Crystal record: RbSrI3 (Pnma)

This crystal was derived from RbPbI3 (Pnma) by replacing Pb by Sr.

How was it computed?
Quantum ESPRESSO relaxed the cell in PBEsol, with GBRV 1.5 ultrasoft PBEsol pseudopotentials, cutoffs of 40 Ry for the orbitals and 320 Ry for the density, and Gaussian smearing of 0.02 eV. That geometry also served for the hybrid B3LYP (VASP).

Computing times, on virtual CPUs of a shared server
Method | k-points | One run
PBEsol (Quantum ESPRESSO) | 2×5×1 | 3.1 min on 8 CPUs
rSCAN (VASP) | 2×5×1 | not given
B3LYP (VASP) | 1×3×1 | not given
One run is the wall time to compute the 20-atom cell from scratch, at fixed geometry with those k-points, plus any analysis of its bands, orbitals and charges, which differs between methods.

Spin-orbit coupling is left out of the properties listed below, though the crystal holds I. The formation energy's elemental references include the I2 molecule.

Where are the atoms?
The crystal is orthorhombic (Pnma). Its primitive cell in fractional coordinates:
a, b, c = 9.956, 4.821, 17.998 Å; α, β, γ = 90°, 90°, 90°
Rb 0.3866 0.75 0.1963
Rb 0.6134 0.25 0.8037
Rb 0.8866 0.75 0.3037
Rb 0.1134 0.25 0.6963
I 0.9959 0.25 0.896
I 0.4959 0.25 0.604
I 0.5041 0.75 0.396
I 0.8312 0.75 0.7076
I 0.3312 0.75 0.7924
I 0.6688 0.25 0.2076
I 0.3472 0.25 0.0395
I 0.1688 0.25 0.2924
I 0.1528 0.75 0.5395
I 0.6528 0.75 0.9605
I 0.8472 0.25 0.4605
I 0.0041 0.75 0.104
Sr 0.1963 0.75 0.9533
Sr 0.3037 0.25 0.4533
Sr 0.6963 0.75 0.5467
Sr 0.8037 0.25 0.0467

What does the calculation predict?
Property | Method and value
Band gap (eV) | PBEsol gives 3.55, B3LYP gives 5.06
Formation energy (eV/atom) | PBEsol gives −1.822
Volume per atom (Å³) | PBEsol gives 43.19

In PBEsol the gap is direct; the valence edge is mainly I p; the conduction edge is mainly Sr d. Local-orbital PBE in the program CP2K disagrees on the volume per atom, giving 47.46 Å³. The machine-learned potential PET-OMAD-S+D3(BJ) disagrees on the volume per atom, giving 39.10 Å³.

What is known of its stability?
At 0 K, the machine-learned potential PET-OMAD-S+D3(BJ) finds no imaginary vibration in a supercell of 80 atoms.